Relaxed structures: Y5Bi4Te

Films of Y5Bi4Te were cut with (100) or (110) faces. Each has the bulk's composition, and bare surfaces. Indices refer to the conventional cell of the ordered crystal (I4/m). The in-plane lattice was held at the bulk's, and all atoms relaxed.

The (100) surface of Y5Bi4Te (I4/m), 9.8 Å film, relaxed in r2SCAN:
20
Lattice="9.9519 0 0 0 6.2903 0 0 0 21.8503" pbc="T T F"
Bi 0.944 0 6.242
Y 0.726 3.145 6.701
Bi 7.746 3.145 7.258
Y 8.03 0 7.552
Te 5.007 0 8.424
Y 5.02 3.145 8.625
Y 1.979 0 9.27
Bi 2.027 3.145 9.48
Bi 8.962 0 10.403
Y 8.93 3.145 10.381
Bi 5.966 3.145 11.447
Y 5.998 0 11.469
Bi 2.949 0 12.37
Y 2.997 3.145 12.58
Y 9.908 0 13.225
Te 9.921 3.145 13.427
Y 6.898 3.145 14.298
Bi 7.182 0 14.592
Y 4.25 0 15.15
Bi 4.032 3.145 15.609

The (100) surface of Y5Bi4Te (I4/m), 9.8 Å film, relaxed in PBEsol:
20
Lattice="9.817 0 0 0 6.2068 0 0 0 21.8503" pbc="T T F"
Bi 0.949 0 6.293
Y 0.747 3.103 6.759
Bi 7.655 3.103 7.301
Y 7.918 0 7.603
Te 4.942 0 8.44
Y 4.943 3.103 8.627
Y 1.963 0 9.291
Bi 1.999 3.103 9.525
Bi 8.852 0 10.422
Y 8.807 3.103 10.4
Bi 5.874 3.103 11.429
Y 5.919 0 11.45
Bi 2.91 0 12.325
Y 2.945 3.103 12.559
Y 9.782 0 13.223
Te 9.783 3.103 13.41
Y 6.807 3.103 14.247
Bi 7.07 0 14.549
Y 4.161 0 15.091
Bi 3.959 3.103 15.557

The (110) surface of Y5Bi4Te (I4/m), 13.9 Å film, relaxed in r2SCAN:
20
Lattice="7.7079 0.0008 0 -2.5673 5.7425 0 0 0 25.5179" pbc="T T F"
Bi 0.006 3.448 6.259
Y 1.452 0.649 6.705
Bi 3.967 1.774 7.741
Y 2.388 4.513 7.973
Y -1.244 2.889 9.171
Te 5.094 5.723 9.221
Y 2.589 1.157 10.67
Bi 1.269 4.013 10.708
Bi 5.151 2.303 12.022
Y 3.878 5.179 12.073
Y -0.021 3.436 13.445
Bi 1.273 0.569 13.496
Y 3.835 1.715 14.848
Bi 2.588 4.602 14.809
Te -1.237 2.892 16.297
Y 5.101 5.726 16.347
Y 1.469 4.102 17.545
Bi 2.457 1.098 17.777
Y 4.972 2.223 18.813
Bi 3.851 5.167 19.259

The (110) surface of Y5Bi4Te (I4/m), 13.9 Å film, relaxed in PBEsol:
20
Lattice="7.6038 0 0 -2.5332 5.6663 0 0 0 25.5179" pbc="T T F"
Bi -0.014 3.393 6.34
Y 1.411 0.631 6.789
Bi 3.928 1.756 7.778
Y 2.365 4.457 8.034
Y -1.222 2.853 9.236
Te 5.015 5.641 9.276
Y 2.534 1.133 10.674
Bi 1.258 3.962 10.746
Bi 5.065 2.265 12.033
Y 3.837 5.115 12.074
Y -0.033 3.385 13.444
Bi 1.272 0.569 13.485
Y 3.803 1.7 14.843
Bi 2.546 4.537 14.772
Te -1.211 2.858 16.241
Y 5.025 5.646 16.281
Y 1.438 4.043 17.484
Bi 2.409 1.077 17.74
Y 4.926 2.202 18.729
Bi 3.817 5.106 19.178
